Relaxed structures: MgZnW2O8

In MgZnW2O8, one W atom in 8 (site 1 of 2) was replaced by V or Nb. All runs used one cell of 48 atoms, in which the atoms and the lattice relaxed.

V substituting for W (site 1 of 2) in MgZnW2O8 (P2), 1 in 8, spin-polarized, relaxed in PBE:
{"group": "C2", "cell": {"a": 13.602, "b": 11.565, "c": 9.444, "beta": 133.25}, "sites": [["Mg", "4c", 0.001, 0.0845, 0.252], ["Mg", "4c", 0.0016, 0.5865, 0.2532], ["O", "4c", 0.0717, 0.4347, 0.948], ["O", "4c", 0.074, 0.9375, 0.4455], ["O", "4c", 0.0743, 0.438, 0.445], ["O", "4c", 0.0758, 0.9376, 0.9473], ["O", "4c", 0.0926, 0.1945, 0.9819], ["O", "4c", 0.0931, 0.6972, 0.9858], ["O", "4c", 0.0935, 0.1977, 0.486], ["O", "4c", 0.0945, 0.6986, 0.489], ["O", "4c", 0.1563, 0.3048, 0.2586], ["O", "4c", 0.1565, 0.8042, 0.2653], ["O", "4c", 0.1569, 0.3042, 0.7645], ["O", "4c", 0.1579, 0.8046, 0.7671], ["O", "4c", 0.173, 0.5642, 0.802], ["O", "4c", 0.1736, 0.0638, 0.3014], ["O", "4c", 0.174, 0.5642, 0.3027], ["O", "4c", 0.1743, 0.063, 0.8015], ["V", "2a", 0, 0.3457, 0], ["W", "2a", 0, 0.8411, 0], ["W", "2b", 0, 0.3411, 0.5], ["W", "2b", 0, 0.839, 0.5], ["W", "4c", 0.2437, 0.1601, 0.24], ["W", "4c", 0.2495, 0.6594, 0.2495], ["Zn", "4c", 0.2459, 0.4102, 0.9981], ["Zn", "4c", 0.2481, 0.4071, 0.494]]}
